Relaxed structures: Li3As

One point defect at a time was put into Li3As: Li vacancy (next to 4 As and 4 Li); Li vacancy (next to 8 Li); As vacancy. The perfect cell has 64 atoms. Its lattice was held, and the atoms relaxed.

Li3As (Fm-3m), relaxed in PBE (GPAW):
{"group": "Fm-3m", "cell": {"a": 6.154}, "sites": [["As", "4a", 0, 0, 0], ["Li", "4b", 0, 0, 0.5], ["Li", "8c", 0.25, 0.25, 0.25]]}

A neutral Li vacancy (next to 4 As and 4 Li) in Li3As (Fm-3m), 64-atom cell, relaxed in PBE (GPAW):
{"group": "I-43m", "cell": {"a": 12.308}, "sites": [["As", "8c", 0.1262, 0.1262, 0.8738], ["As", "24g", 0.1202, 0.3735, 0.6265], ["Li", "6b", 0, 0, 0.5], ["Li", "8c", 0.0839, 0.0839, 0.0839], ["Li", "8c", 0.2424, 0.2424, 0.2424], ["Li", "12d", 0, 0.25, 0.5], ["Li", "12e", 0, 0, 0.2611], ["Li", "24g", 0.0051, 0.2446, 0.2446], ["Li", "24g", 0.1233, 0.3698, 0.3698]]}

A neutral Li vacancy (next to 8 Li) in Li3As (Fm-3m), 64-atom cell, spin-polarized, relaxed in PBE (GPAW):
{"group": "Im-3m", "cell": {"a": 12.308}, "sites": [["As", "8c", 0.25, 0.25, 0.25], ["As", "12d", 0, 0.25, 0.5], ["As", "12e", 0, 0, 0.256], ["Li", "6b", 0, 0, 0.5], ["Li", "16f", 0.1164, 0.1164, 0.1164], ["Li", "24h", 0, 0.2466, 0.2466], ["Li", "48k", 0.1237, 0.3741, 0.3741]]}

A neutral As vacancy in Li3As (Fm-3m), 64-atom cell, spin-polarized, relaxed in PBE (GPAW):
{"group": "Im-3m", "cell": {"a": 12.308}, "sites": [["As", "6b", 0, 0, 0.5], ["As", "24h", 0, 0.2482, 0.2482], ["Li", "8c", 0.25, 0.25, 0.25], ["Li", "12d", 0, 0.25, 0.5], ["Li", "12e", 0, 0, 0.2637], ["Li", "16f", 0.1248, 0.1248, 0.1248], ["Li", "48k", 0.1245, 0.3733, 0.3733]]}
